Relaxed structures: HfN

The amount of Sn in HfN was varied, by putting it in place of one Hf atom in cells of 32, 16 and 8 atoms. In each cell the atoms and the lattice relaxed.

Sn substituting for Hf in HfN (Fm-3m), 6.25% Sn, relaxed in PBEsol (VASP):
{"group": "Im-3m", "cell": {"a": 9.03}, "sites": [["Hf", "6b", 0, 0, 0.5], ["Hf", "24h", 0, 0.2536, 0.2536], ["N", "8c", 0.25, 0.25, 0.25], ["N", "12d", 0, 0.25, 0.5], ["N", "12e", 0, 0, 0.2543], ["Sn", "2a", 0, 0, 0]]}

Sn substituting for Hf in HfN (Fm-3m), 12.5% Sn, relaxed in PBEsol (VASP):
{"group": "Fm-3m", "cell": {"a": 9.116}, "sites": [["Hf", "4a", 0, 0, 0], ["Hf", "24d", 0, 0.25, 0.25], ["N", "8c", 0.25, 0.25, 0.25], ["N", "24e", 0, 0, 0.2386], ["Sn", "4b", 0, 0, 0.5]]}

Sn substituting for Hf in HfN (Fm-3m), 25% Sn, relaxed in PBEsol (VASP):
{"group": "Pm-3m", "cell": {"a": 4.577}, "sites": [["Hf", "3d", 0, 0, 0.5], ["N", "1a", 0, 0, 0], ["N", "3c", 0, 0.5, 0.5], ["Sn", "1b", 0.5, 0.5, 0.5]]}
